Relaxed structures: SnSi5C2

In SnSi5C2, every Sn atom was replaced by Ge or Pb. Each began in the structure of SnSi5C2, and the atoms and the lattice relaxed within its symmetry.

SnSi5C2 (Amm2), relaxed in r2SCAN (our DFT code):
{"group": "Amm2", "cell": {"a": 3.171, "b": 7.669, "c": 10.437}, "sites": [["C", "4e", 0.5, 0.2109, 0.5024], ["Si", "2a", 0, 0, 0.2272], ["Si", "2a", 0, 0, 0.7339], ["Si", "2b", 0.5, 0, 0.4036], ["Si", "4d", 0, 0.235, 0.6013], ["Sn", "2b", 0.5, 0, 0.928]]}

SnSi5C2 (Amm2), relaxed in PBEsol (our DFT code):
{"group": "Amm2", "cell": {"a": 3.142, "b": 7.694, "c": 10.398}, "sites": [["C", "4e", 0.5, 0.2097, 0.5013], ["Si", "2a", 0, 0, 0.2242], ["Si", "2a", 0, 0, 0.7352], ["Si", "2b", 0.5, 0, 0.4029], ["Si", "4d", 0, 0.2338, 0.6013], ["Sn", "2b", 0.5, 0, 0.9326]]}

SnSi5C2 (Amm2), relaxed in rSCAN (VASP):
{"group": "Amm2", "cell": {"a": 3.164, "b": 7.664, "c": 10.411}, "sites": [["C", "4e", 0.5, 0.21, 0.5024], ["Si", "2a", 0, 0, 0.2262], ["Si", "2a", 0, 0, 0.7344], ["Si", "2b", 0.5, 0, 0.403], ["Si", "4d", 0, 0.2343, 0.6012], ["Sn", "2b", 0.5, 0, 0.9292]]}

SnSi5C2 (Amm2), relaxed in mBEEF (VASP):
{"group": "Amm2", "cell": {"a": 3.155, "b": 7.653, "c": 10.361}, "sites": [["C", "4e", 0.5, 0.2102, 0.5023], ["Si", "2a", 0, 0, 0.2268], ["Si", "2a", 0, 0, 0.7333], ["Si", "2b", 0.5, 0, 0.4034], ["Si", "4d", 0, 0.2357, 0.6014], ["Sn", "2b", 0.5, 0, 0.9291]]}

SnSi5C2 (Amm2), relaxed in HSE06 (our DFT code):
{"group": "Amm2", "cell": {"a": 3.152, "b": 7.657, "c": 10.427}, "sites": [["C", "4e", 0.5, 0.2117, 0.5018], ["Si", "2a", 0, 0, 0.225], ["Si", "2a", 0, 0, 0.7352], ["Si", "2b", 0.5, 0, 0.405], ["Si", "4d", 0, 0.2338, 0.6014], ["Sn", "2b", 0.5, 0, 0.9285]]}

GeSi5C2 (Amm2), relaxed in r2SCAN (our DFT code):
{"group": "Amm2", "cell": {"a": 3.442, "b": 6.98, "c": 10.069}, "sites": [["C", "4e", 0.5, 0.2418, 0.503], ["Ge", "2b", 0.5, 0, 0.8963], ["Si", "2a", 0, 0, 0.2489], ["Si", "2a", 0, 0, 0.7458], ["Si", "2b", 0.5, 0, 0.3982], ["Si", "4d", 0, 0.2491, 0.6025]]}

GeSi5C2 (Amm2), relaxed in PBEsol (our DFT code):
{"group": "Amm2", "cell": {"a": 3.392, "b": 6.992, "c": 10.1}, "sites": [["C", "4e", 0.5, 0.2415, 0.5026], ["Ge", "2b", 0.5, 0, 0.8993], ["Si", "2a", 0, 0, 0.2478], ["Si", "2a", 0, 0, 0.7441], ["Si", "2b", 0.5, 0, 0.4006], ["Si", "4d", 0, 0.2493, 0.6015]]}

GeSi5C2 (Amm2), relaxed in mBEEF (VASP):
{"group": "Amm2", "cell": {"a": 3.431, "b": 6.965, "c": 10.023}, "sites": [["C", "4e", 0.5, 0.24, 0.5027], ["Ge", "2b", 0.5, 0, 0.8986], ["Si", "2a", 0, 0, 0.2468], ["Si", "2a", 0, 0, 0.7478], ["Si", "2b", 0.5, 0, 0.3963], ["Si", "4d", 0, 0.2469, 0.6025]]}

GeSi5C2 (Amm2), relaxed in HSE06 (our DFT code):
{"group": "Amm2", "cell": {"a": 3.438, "b": 6.957, "c": 10.062}, "sites": [["C", "4e", 0.5, 0.2423, 0.5029], ["Ge", "2b", 0.5, 0, 0.8966], ["Si", "2a", 0, 0, 0.2491], ["Si", "2a", 0, 0, 0.7457], ["Si", "2b", 0.5, 0, 0.3985], ["Si", "4d", 0, 0.2492, 0.6022]]}

PbSi5C2 (Amm2), unstable to distortion according to a learned potential, relaxed in PBEsol (our DFT code):
{"group": "Amm2", "cell": {"a": 3.146, "b": 7.91, "c": 10.521}, "sites": [["C", "4e", 0.5, 0.1969, 0.5038], ["Pb", "2b", 0.5, 0, 0.9361], ["Si", "2a", 0, 0, 0.221], ["Si", "2a", 0, 0, 0.7324], ["Si", "2b", 0.5, 0, 0.4026], ["Si", "4d", 0, 0.2276, 0.6002]]}

PbSi5C2 (Amm2), unstable to distortion according to a learned potential, relaxed in rSCAN (VASP):
{"group": "Amm2", "cell": {"a": 3.174, "b": 7.877, "c": 10.543}, "sites": [["C", "4e", 0.5, 0.1968, 0.5049], ["Pb", "2b", 0.5, 0, 0.9324], ["Si", "2a", 0, 0, 0.2244], ["Si", "2a", 0, 0, 0.7313], ["Si", "2b", 0.5, 0, 0.4019], ["Si", "4d", 0, 0.2279, 0.6001]]}

PbSi5C2 (Amm2), unstable to distortion according to a learned potential, relaxed in mBEEF (VASP):
{"group": "Amm2", "cell": {"a": 3.166, "b": 7.84, "c": 10.475}, "sites": [["C", "4e", 0.5, 0.1982, 0.5049], ["Pb", "2b", 0.5, 0, 0.9314], ["Si", "2a", 0, 0, 0.2252], ["Si", "2a", 0, 0, 0.7304], ["Si", "2b", 0.5, 0, 0.402], ["Si", "4d", 0, 0.2302, 0.6006]]}

PbSi5C2 (Amm2), unstable to distortion according to a learned potential, relaxed in HSE06 (our DFT code):
{"group": "Amm2", "cell": {"a": 3.132, "b": 7.93, "c": 10.54}, "sites": [["C", "4e", 0.5, 0.1962, 0.5037], ["Pb", "2b", 0.5, 0, 0.9367], ["Si", "2a", 0, 0, 0.2211], ["Si", "2a", 0, 0, 0.7319], ["Si", "2b", 0.5, 0, 0.4031], ["Si", "4d", 0, 0.2265, 0.5998]]}

GeSi5C2 (Amm2), held on the lattice of SnSi5C2, relaxed in r2SCAN (our DFT code):
{"group": "Amm2", "cell": {"a": 3.171, "b": 7.667, "c": 10.44}, "sites": [["C", "4e", 0.5, 0.2186, 0.5009], ["Ge", "2b", 0.5, 0, 0.9174], ["Si", "2a", 0, 0, 0.2293], ["Si", "2a", 0, 0, 0.7429], ["Si", "2b", 0.5, 0, 0.4042], ["Si", "4d", 0, 0.2359, 0.6022]]}

GeSi5C2 (Amm2), held on the lattice of SnSi5C2, relaxed in PBEsol (our DFT code):
{"group": "Amm2", "cell": {"a": 3.141, "b": 7.694, "c": 10.398}, "sites": [["C", "4e", 0.5, 0.2165, 0.4995], ["Ge", "2b", 0.5, 0, 0.925], ["Si", "2a", 0, 0, 0.2255], ["Si", "2a", 0, 0, 0.7439], ["Si", "2b", 0.5, 0, 0.4036], ["Si", "4d", 0, 0.2343, 0.6015]]}

GeSi5C2 (Amm2), held on the lattice of SnSi5C2, relaxed in mBEEF (VASP):
{"group": "Amm2", "cell": {"a": 3.155, "b": 7.652, "c": 10.362}, "sites": [["C", "4e", 0.5, 0.2186, 0.5005], ["Ge", "2b", 0.5, 0, 0.9184], ["Si", "2a", 0, 0, 0.2291], ["Si", "2a", 0, 0, 0.7427], ["Si", "2b", 0.5, 0, 0.4042], ["Si", "4d", 0, 0.2362, 0.6023]]}

GeSi5C2 (Amm2), held on the lattice of SnSi5C2, relaxed in HSE06 (our DFT code):
{"group": "Amm2", "cell": {"a": 3.152, "b": 7.656, "c": 10.428}, "sites": [["C", "4e", 0.5, 0.2173, 0.4999], ["Ge", "2b", 0.5, 0, 0.9228], ["Si", "2a", 0, 0, 0.2258], ["Si", "2a", 0, 0, 0.7438], ["Si", "2b", 0.5, 0, 0.405], ["Si", "4d", 0, 0.234, 0.6014]]}
